Relaxed structures: CoPd5

In CoPd5, every Co atom was replaced by Mn, Ni or Hf. Each began in the structure of CoPd5, and the atoms and the lattice relaxed within its symmetry.

CoPd5 (Cmmm), spin-polarized, relaxed in HSE06:
{"group": "Cmmm", "cell": {"a": 3.873, "b": 11.734, "c": 3.889}, "sites": [["Co", "2a", 0, 0, 0], ["Pd", "2c", 0, 0.5, 0.5], ["Pd", "4i", 0, 0.3375, 0], ["Pd", "4j", 0, 0.165, 0.5]]}

NiPd5 (Cmmm), spin-polarized, relaxed in PBEsol:
{"group": "Cmmm", "cell": {"a": 3.813, "b": 11.467, "c": 3.833}, "sites": [["Ni", "2a", 0, 0, 0], ["Pd", "2c", 0, 0.5, 0.5], ["Pd", "4i", 0, 0.3369, 0], ["Pd", "4j", 0, 0.1633, 0.5]]}

NiPd5 (Cmmm), spin-polarized, relaxed in HSE06:
{"group": "Cmmm", "cell": {"a": 3.864, "b": 11.552, "c": 3.916}, "sites": [["Ni", "2a", 0, 0, 0], ["Pd", "2c", 0, 0.5, 0.5], ["Pd", "4i", 0, 0.3384, 0], ["Pd", "4j", 0, 0.1643, 0.5]]}
